Magnetic moments of Eu2Ta2O7 (Cmcm)

The starting structure is Materials Project mp-1191288.

VASP relaxed the atoms and the lattice in PBE+U, with PBE PAW potentials (O, Eu, Ta_pv), a 520 eV cutoff, Gaussian smearing of 0.05 eV, U = 6 eV on Eu f and 6×4×6 k-points along the computed cell's own vectors. The spins are collinear and spin–orbit coupling is left out, so no moment has an orbital part. An atom's moment is the part within a sphere round it, so the atoms' moments needn't add up to the cell's. In a test, a search of spin orders like the one below ended with antiparallel spins for three in four known antiferromagnets, and with parallel ones for seven in eight ferromagnets.

Computing times, on virtual CPUs of a shared Intel Xeon server
Method | k-points | Work | Runs | Total CPU time
PBE+U (VASP) | 6×4×6 | 1 cell of 22 atoms, relaxed | 6 | 33 h
A total includes any relaxation, mostly from another method's geometry, and further runs for band edges, spin states, other properties or references, whose cells and meshes can differ.

The PBE+U formation energy is against the pure elements, each relaxed by the same method. It includes the fitted corrections of Wang et al. (2021) that the Materials Project uses: −0.687 eV for each O. In a test on known compounds, such values lay typically 0.05 eV per atom from measured enthalpies, and over 0.18 in one case of ten. It doesn't show whether the crystal is stable against other compounds.

Property | Method and value
Net spin moment of the 22-atom cell | PBE+U gives 28.00 μB
Formation energy | PBE+U gives −3.480 eV/atom
Volume | PBE+U gives 14.41 Å³ per atom

In PBE+U the state given has parallel spins, and a gap at the computed k-points. Its spins started with sizes of 7 μB on Eu. The crystal was first relaxed from a start with parallel spins, and two other patterns of signs were then tried at that geometry. The first state is the one given. The nearest other had antiparallel spins that cancel, and lay within 1 meV per atom of Eu of it, above or below. So small a difference leaves the true order open. The relaxation kept the symmetry of the atoms and their starting spins. Any distortions of under 0.02 Å were then averaged out.

The crystal is orthorhombic (Cmcm). Its 22-atom cell in JSON:
{"lattice_angstrom": [[3.9882, 0.0, 0.0], [0.0, 0.0, 5.7474], [1.9941, -13.8306, 0.0]], "species": ["O", "O", "O", "O", "O", "O", "O", "O", "O", "O", "O", "O", "O", "O", "Eu", "Eu", "Eu", "Eu", "Ta", "Ta", "Ta", "Ta"], "fractional": [[0.7942, 0.4882, 0.4117], [0.2058, 0.5118, 0.5883], [0.7942, 0.0118, 0.4117], [0.2058, 0.9882, 0.5883], [0.351, 0.25, 0.298], [0.649, 0.75, 0.702], [0.901, 0.492, 0.1979], [0.099, 0.508, 0.8021], [0.901, 0.008, 0.1979], [0.099, 0.992, 0.8021], [0.4528, 0.75, 0.0944], [0.5472, 0.25, 0.9056], [0.0, 0.5, 0.0], [0.0, 0.0, 0.0], [0.2842, 0.75, 0.4316], [0.7158, 0.25, 0.5684], [0.4463, 0.25, 0.1075], [0.5537, 0.75, 0.8925], [0.8412, 0.25, 0.3175], [0.1588, 0.75, 0.6825], [0.9455, 0.75, 0.109], [0.0545, 0.25, 0.891]]}

Spin moments in μB, in the same order of atoms:
PBE+U: −0.02 −0.02 −0.02 −0.02 0.00 0.00 −0.01 −0.01 −0.01 −0.01 −0.01 −0.01 −0.01 −0.01 6.72 6.72 6.72 6.72 0.02 0.02 0.02 0.02

The measured lattice constant a is 3.9542 Å (Crystallography Open Database entry 9015255, 1996), while PBE+U gives 3.988 Å. The measured lattice constant b is 27.142 Å (Crystallography Open Database entry 9015255, 1996), while PBE+U gives 27.661 Å. The measured lattice constant c is 5.692 Å (Crystallography Open Database entry 9015255, 1996), while PBE+U gives 5.747 Å.